Relaxed structures: HfRhP

One point defect at a time was put into HfRhP: Rh-on-P antisite (next to 3 Hf and 6 Rh); P vacancy (next to 6 Hf and 3 Rh); Rh-on-Hf antisite. The perfect cell has 27 atoms. Its lattice was held, and the atoms relaxed.

A neutral Rh-on-P antisite (next to 3 Hf and 6 Rh) in HfRhP (P31m), 27-atom cell, relaxed in r2SCAN:
{"group": "R3m", "cell": {"a": 11.173, "c": 11.27}, "sites": [["Hf", "9b", 0.1936, 0.3873, 0.6675], ["Hf", "9b", 0.1976, 0.3951, 0.0012], ["Hf", "9b", 0.2017, 0.4034, 0.3314], ["P", "3a", 0, 0, 0.0027], ["P", "3a", 0, 0, 0.333], ["P", "18c", 0.0017, 0.3348, 0.8334], ["Rh", "3a", 0, 0, 0.6651], ["Rh", "9b", 0.0851, 0.1702, 0.8455], ["Rh", "9b", 0.0857, 0.1713, 0.1637], ["Rh", "9b", 0.0896, 0.1792, 0.4901]]}

A neutral Rh-on-P antisite (next to 3 Hf and 6 Rh) in HfRhP (P31m), 27-atom cell, relaxed in PBEsol:
{"group": "R3m", "cell": {"a": 11.095, "c": 11.216}, "sites": [["Hf", "9b", 0.1935, 0.3869, 0.6676], ["Hf", "9b", 0.1973, 0.3946, 0.0006], ["Hf", "9b", 0.2012, 0.4024, 0.3316], ["P", "3a", 0, 0, 0.0036], ["P", "3a", 0, 0, 0.3322], ["P", "18c", 0.0013, 0.3346, 0.8333], ["Rh", "3a", 0, 0, 0.6654], ["Rh", "9b", 0.0846, 0.1691, 0.8452], ["Rh", "9b", 0.0852, 0.1705, 0.1642], ["Rh", "9b", 0.0884, 0.1768, 0.4904]]}

A neutral P vacancy (next to 6 Hf and 3 Rh) in HfRhP (P31m), 27-atom cell, relaxed in r2SCAN:
{"group": "R3", "cell": {"a": 11.173, "c": 11.27}, "sites": [["Hf", "9b", 0.1889, 0.1323, 0.3211], ["Hf", "9b", 0.1927, 0.1378, 0.0079], ["Hf", "9b", 0.1949, 0.135, 0.6701], ["P", "3a", 0, 0, 0.4962], ["P", "3a", 0, 0, 0.8395], ["P", "9b", 0.0004, 0.3346, 0.3334], ["P", "9b", 0.0032, 0.6682, 0.1665], ["Rh", "9b", 0.0717, 0.4937, 0.8317], ["Rh", "9b", 0.0842, 0.506, 0.501], ["Rh", "9b", 0.0883, 0.245, 0.5008]]}

A neutral P vacancy (next to 6 Hf and 3 Rh) in HfRhP (P31m), 27-atom cell, relaxed in PBEsol:
{"group": "R3", "cell": {"a": 11.095, "c": 11.216}, "sites": [["Hf", "9b", 0.1894, 0.1327, 0.6547], ["Hf", "9b", 0.1925, 0.1378, 0.3412], ["Hf", "9b", 0.1948, 0.1356, 0.003], ["P", "3a", 0, 0, 0.1724], ["P", "3a", 0, 0, 0.8294], ["P", "9b", 0, 0.3348, 0.6668], ["P", "9b", 0.0024, 0.6676, 0.4998], ["Rh", "9b", 0.0718, 0.4931, 0.1659], ["Rh", "9b", 0.0841, 0.5037, 0.8342], ["Rh", "9b", 0.087, 0.5082, 0.5005]]}

A neutral Rh-on-Hf antisite in HfRhP (P31m), 27-atom cell, relaxed in r2SCAN:
27
Lattice="-3.2255 -5.5867 3.7567 6.4509 0 3.7567 -3.2255 5.5867 3.7567" pbc="T T T"
Rh -0.923 -1.481 1.881
Rh 1.744 0.059 1.881
Rh -0.871 1.508 1.854
Hf 1.308 -2.265 3.699
P -0.026 0.045 3.694
Hf -1.924 -3.331 3.767
Hf -2.677 -0.028 3.751
Hf 3.846 0.001 3.767
Hf 1.363 2.304 3.751
Hf -1.909 3.306 3.828
P -3.212 5.563 3.784
P 0.049 -3.669 5.627
P 3.153 -1.877 5.627
Rh -0.842 -1.445 5.64
Rh -4.761 0.006 5.626
Rh 1.672 0.007 5.64
Rh -0.796 1.379 5.615
P -3.218 1.859 5.644
P -0.001 3.717 5.644
Rh 2.375 4.126 5.626
Rh 2.405 -4.165 5.653
P -3.257 -1.866 5.658
P 3.244 1.888 5.658
Rh 1.286 -2.228 7.475
P 0.065 -0.113 7.534
Hf -2.603 0.021 7.518
Hf 1.284 2.265 7.518

A neutral Rh-on-Hf antisite in HfRhP (P31m), 27-atom cell, relaxed in PBEsol:
27
Lattice="-3.2029 -5.5476 3.7387 6.4058 0 3.7387 -3.2029 5.5476 3.7387" pbc="T T T"
Rh -0.854 1.478 1.842
Rh -0.892 -1.448 1.867
Rh 1.7 0.049 1.867
Hf -1.908 -3.294 3.745
Hf 1.304 -2.258 3.684
Hf -2.666 -0.027 3.734
P -0.023 0.039 3.681
Hf 3.807 0.005 3.745
Hf 1.356 2.295 3.734
Hf -1.89 3.273 3.807
P -3.191 5.527 3.764
Rh 2.385 -4.132 5.64
P 0.042 -3.649 5.603
P -3.237 -1.853 5.623
P 3.139 -1.861 5.603
Rh -0.821 -1.424 5.607
Rh -4.749 -0.002 5.605
Rh 1.644 -0.001 5.607
Rh -0.788 1.365 5.591
P -3.201 1.844 5.617
P 3.224 1.877 5.623
P 0.003 3.694 5.617
Rh 2.376 4.112 5.605
Rh 1.284 -2.224 7.452
P 0.063 -0.109 7.496
Hf -2.591 0.018 7.483
Hf 1.28 2.253 7.483
